Relaxed structures: Mn2FeCoN4

In Mn2FeCoN4, one Mn atom in 8 (site 1 of 2) was replaced by Mg, Ni or Zn. All runs used one cell of 32 atoms, in which the atoms and the lattice relaxed.

Mn2FeCoN4 (I-4), relaxed in r2SCAN:
{"group": "I-4", "cell": {"a": 4.198, "c": 8.51}, "sites": [["Co", "2a", 0, 0, 0], ["Fe", "2d", 0, 0.5, 0.75], ["Mn", "2b", 0, 0, 0.5], ["Mn", "2c", 0, 0.5, 0.25], ["N", "8g", 0.2415, 0.7557, 0.372]]}

Mn2FeCoN4 (I-4), relaxed in HSE06:
{"group": "I-4", "cell": {"a": 4.171, "c": 8.571}, "sites": [["Co", "2a", 0, 0, 0], ["Fe", "2d", 0, 0.5, 0.75], ["Mn", "2b", 0, 0, 0.5], ["Mn", "2c", 0, 0.5, 0.25], ["N", "8g", 0.2421, 0.2426, 0.6295]]}

Mg substituting for Mn (site 1 of 2) in Mn2FeCoN4 (I-4), 1 in 8, relaxed in r2SCAN:
{"group": "I-4", "cell": {"a": 6.005, "c": 16.896}, "sites": [["Co", "4e", 0, 0, 0.2442], ["Co", "4f", 0, 0.5, 0.0048], ["Fe", "8g", 0.2401, 0.753, 0.3725], ["Mg", "2a", 0, 0, 0], ["Mn", "2b", 0, 0, 0.5], ["Mn", "2c", 0, 0.5, 0.25], ["Mn", "2d", 0, 0.5, 0.75], ["Mn", "8g", 0.2417, 0.2476, 0.3733], ["N", "8g", 0.0002, 0.2634, 0.8164], ["N", "8g", 0.0002, 0.7506, 0.5626], ["N", "8g", 0.0026, 0.7355, 0.0723], ["N", "8g", 0.0028, 0.2508, 0.3095]]}

Mg substituting for Mn (site 1 of 2) in Mn2FeCoN4 (I-4), 1 in 8, relaxed in PBEsol:
{"group": "I-4", "cell": {"a": 5.989, "c": 16.768}, "sites": [["Co", "4e", 0, 0, 0.2435], ["Co", "4f", 0, 0.5, 0.0054], ["Fe", "8g", 0.2395, 0.7546, 0.3727], ["Mg", "2a", 0, 0, 0], ["Mn", "2b", 0, 0, 0.5], ["Mn", "2c", 0, 0.5, 0.25], ["Mn", "2d", 0, 0.5, 0.75], ["Mn", "8g", 0.2411, 0.2458, 0.3731], ["N", "8g", 0.0001, 0.7483, 0.562], ["N", "8g", 0.0003, 0.7371, 0.8165], ["N", "8g", 0.0022, 0.2496, 0.3088], ["N", "8g", 0.0028, 0.7348, 0.0735]]}

Mg substituting for Mn (site 1 of 2) in Mn2FeCoN4 (I-4), 1 in 8, relaxed in HSE06:
{"group": "I-4", "cell": {"a": 5.956, "c": 17.095}, "sites": [["Co", "4e", 0, 0, 0.2443], ["Co", "4f", 0, 0.5, 0.0053], ["Fe", "8g", 0.2388, 0.7532, 0.3724], ["Mg", "2a", 0, 0, 0], ["Mn", "2b", 0, 0, 0.5], ["Mn", "2c", 0, 0.5, 0.25], ["Mn", "2d", 0, 0.5, 0.75], ["Mn", "8g", 0.2419, 0.249, 0.3729], ["N", "8g", 0.0003, 0.7344, 0.0717], ["N", "8g", 0.0006, 0.2477, 0.5636], ["N", "8g", 0.0014, 0.7345, 0.8174], ["N", "8g", 0.0022, 0.2506, 0.31]]}

Ni substituting for Mn (site 1 of 2) in Mn2FeCoN4 (I-4), 1 in 8, relaxed in r2SCAN:
{"group": "I-4", "cell": {"a": 5.966, "c": 16.887}, "sites": [["Co", "4e", 0, 0, 0.2476], ["Co", "4f", 0, 0.5, 0.0044], ["Fe", "8g", 0.2442, 0.7497, 0.3743], ["Mn", "2b", 0, 0, 0.5], ["Mn", "2c", 0, 0.5, 0.25], ["Mn", "2d", 0, 0.5, 0.75], ["Mn", "8g", 0.2482, 0.2514, 0.3752], ["N", "8g", 0.0005, 0.7404, 0.8149], ["N", "8g", 0.0005, 0.7536, 0.563], ["N", "8g", 0.001, 0.7475, 0.0677], ["N", "8g", 0.0038, 0.2534, 0.3124], ["Ni", "2a", 0, 0, 0]]}

Ni substituting for Mn (site 1 of 2) in Mn2FeCoN4 (I-4), 1 in 8, relaxed in PBEsol:
{"group": "I-4", "cell": {"a": 5.946, "c": 16.762}, "sites": [["Co", "4e", 0, 0, 0.2466], ["Co", "4f", 0, 0.5, 0.0047], ["Fe", "8g", 0.2429, 0.7501, 0.3741], ["Mn", "2b", 0, 0, 0.5], ["Mn", "2c", 0, 0.5, 0.25], ["Mn", "2d", 0, 0.5, 0.75], ["Mn", "8g", 0.2474, 0.2508, 0.375], ["N", "8g", 0.0002, 0.7516, 0.5624], ["N", "8g", 0.0008, 0.7404, 0.8151], ["N", "8g", 0.0009, 0.7484, 0.0678], ["N", "8g", 0.004, 0.252, 0.3117], ["Ni", "2a", 0, 0, 0]]}

Ni substituting for Mn (site 1 of 2) in Mn2FeCoN4 (I-4), 1 in 8, relaxed in HSE06:
{"group": "I-4", "cell": {"a": 5.943, "c": 16.912}, "sites": [["Co", "4e", 0, 0, 0.2476], ["Co", "4f", 0, 0.5, 0.0043], ["Fe", "8g", 0.2427, 0.7501, 0.3743], ["Mn", "2b", 0, 0, 0.5], ["Mn", "2c", 0, 0.5, 0.25], ["Mn", "2d", 0, 0.5, 0.75], ["Mn", "8g", 0.2475, 0.7482, 0.1251], ["N", "8g", 0.0001, 0.2442, 0.5637], ["N", "8g", 0.001, 0.2571, 0.0678], ["N", "8g", 0.0025, 0.7386, 0.8162], ["N", "8g", 0.0029, 0.252, 0.313], ["Ni", "2a", 0, 0, 0]]}

Zn substituting for Mn (site 1 of 2) in Mn2FeCoN4 (I-4), 1 in 8, relaxed in r2SCAN:
{"group": "I-4", "cell": {"a": 5.998, "c": 16.88}, "sites": [["Co", "4e", 0, 0, 0.2448], ["Co", "4f", 0, 0.5, 0.0051], ["Fe", "8g", 0.2401, 0.7526, 0.3725], ["Mn", "2b", 0, 0, 0.5], ["Mn", "2c", 0, 0.5, 0.25], ["Mn", "2d", 0, 0.5, 0.75], ["Mn", "8g", 0.2425, 0.2483, 0.3736], ["N", "8g", 0.0001, 0.263, 0.8164], ["N", "8g", 0.0001, 0.2491, 0.5625], ["N", "8g", 0.0017, 0.7405, 0.0707], ["N", "8g", 0.0035, 0.251, 0.31], ["Zn", "2a", 0, 0, 0]]}

Zn substituting for Mn (site 1 of 2) in Mn2FeCoN4 (I-4), 1 in 8, relaxed in PBEsol:
{"group": "I-4", "cell": {"a": 5.981, "c": 16.724}, "sites": [["Co", "4e", 0, 0, 0.2437], ["Co", "4f", 0, 0.5, 0.0056], ["Fe", "8g", 0.2388, 0.754, 0.3727], ["Mn", "2b", 0, 0, 0.5], ["Mn", "2c", 0, 0.5, 0.25], ["Mn", "2d", 0, 0.5, 0.75], ["Mn", "8g", 0.2417, 0.2472, 0.3735], ["N", "8g", 0.0001, 0.2515, 0.5619], ["N", "8g", 0.0006, 0.737, 0.8167], ["N", "8g", 0.0016, 0.741, 0.0714], ["N", "8g", 0.0034, 0.2495, 0.3092], ["Zn", "2a", 0, 0, 0]]}

Zn substituting for Mn (site 1 of 2) in Mn2FeCoN4 (I-4), 1 in 8, relaxed in HSE06:
{"group": "I-4", "cell": {"a": 5.958, "c": 17.043}, "sites": [["Co", "4e", 0, 0, 0.2448], ["Co", "4f", 0, 0.5, 0.0055], ["Fe", "8g", 0.2392, 0.7533, 0.3722], ["Mn", "2b", 0, 0, 0.5], ["Mn", "2c", 0, 0.5, 0.25], ["Mn", "2d", 0, 0.5, 0.75], ["Mn", "8g", 0.2424, 0.2501, 0.3729], ["N", "8g", 0.0005, 0.2467, 0.5636], ["N", "8g", 0.0007, 0.2618, 0.0706], ["N", "8g", 0.0013, 0.735, 0.8171], ["N", "8g", 0.0024, 0.2494, 0.3104], ["Zn", "2a", 0, 0, 0]]}
